Computed properties of InPOF5 (C2/m)

This crystal was derived from InSbOF5 (C2/m; itself made from Sn2OF5 by substitution) by replacing Sb by P.

VASP relaxed the cell in PBEsol, with PBE PAW potentials (O, F, P, In_d), a 520 eV cutoff, Gaussian smearing of 0.02 eV. A copy was also relaxed with the machine-learned potential SevenNet-0.

Computing times, on virtual CPUs of a shared server
Method | k-points | One run
PBEsol (VASP) | 4×4×3 | 3.6 min on 4 CPUs
SevenNet-0 | n/a | under 1 s on 1 CPU
One run is the wall time to compute the 16-atom cell from scratch, at fixed geometry with those k-points, plus any analysis of its bands, orbitals and charges, which differs between methods.

The formation energy's elemental references include orthorhombic P.

Band gap (eV): PBEsol gives 2.79
Formation energy (eV/atom): PBEsol gives −2.358, SevenNet-0 gives −2.269
Volume per atom (Å³): PBEsol gives 14.14, SevenNet-0 gives 15.18
Harmonic-mean electron mass (m_e): PBEsol gives 0.586

In PBEsol the gap is indirect; the valence edge is mainly In s and F p; the conduction edge is mainly In s and F p. Local-orbital PBE in the program CP2K has no result, as its relaxation didn't settle in 14 steps.

At 0 K, SevenNet-0 finds a vibration that is very soft or unstable.

The crystal is monoclinic, C2/m (No. 12), with a = 8.774 Å, b = 6.756 Å, c = 8.292 Å, β = 113.0°. Its sites are O 4h (0, 0.163, 1/2); F 4i (0.141, 0, 0.779), 4i (0.249, 0, 0.514), 4i (0.395, 0, 0.242), 8j (0.097, 0.174, 0.267); In 2b (0, 1/2, 0), 2d (0, 1/2, 1/2); P 4i (0.045, 0, 0.367). P has 4 F at 1.60 to 1.73 and 2 O at 1.71 Å.